Relaxed structures: CoSi2

A uniaxial stress strained CoSi2 along [110]. Positive strain is tensile. The atoms and the rest of the lattice relaxed, so that the only stress is the imposed one.

CoSi2 (Fm-3m), relaxed in LDA:
{"group": "Fm-3m", "cell": {"a": 5.274}, "sites": [["Co", "4a", 0, 0, 0], ["Si", "8c", 0.25, 0.25, 0.25]]}

CoSi2 (Fm-3m), -3% uniaxial strain along [110], relaxed in LDA:
{"group": "Immm", "cell": {"a": 3.617, "b": 3.746, "c": 5.369}, "sites": [["Co", "2a", 0, 0, 0], ["Si", "4j", 0, 0.5, 0.2441]]}

CoSi2 (Fm-3m), -1.5% uniaxial strain along [110], relaxed in LDA:
{"group": "Immm", "cell": {"a": 3.673, "b": 3.737, "c": 5.32}, "sites": [["Co", "2a", 0, 0, 0], ["Si", "4j", 0, 0.5, 0.2471]]}

CoSi2 (Fm-3m), +1.5% uniaxial strain along [110], relaxed in LDA:
{"group": "Immm", "cell": {"a": 3.722, "b": 3.785, "c": 5.234}, "sites": [["Co", "2a", 0, 0, 0], ["Si", "4j", 0, 0.5, 0.2475]]}

CoSi2 (Fm-3m), +3% uniaxial strain along [110], relaxed in LDA:
{"group": "Immm", "cell": {"a": 3.719, "b": 3.841, "c": 5.197}, "sites": [["Co", "2a", 0, 0, 0], ["Si", "4j", 0, 0.5, 0.2458]]}

CoSi2 (Fm-3m), +3% uniaxial strain along [110], other dimensions held, relaxed in LDA:
{"group": "Immm", "cell": {"a": 3.729, "b": 3.841, "c": 5.274}, "sites": [["Co", "2a", 0, 0, 0], ["Si", "4j", 0, 0.5, 0.2458]]}
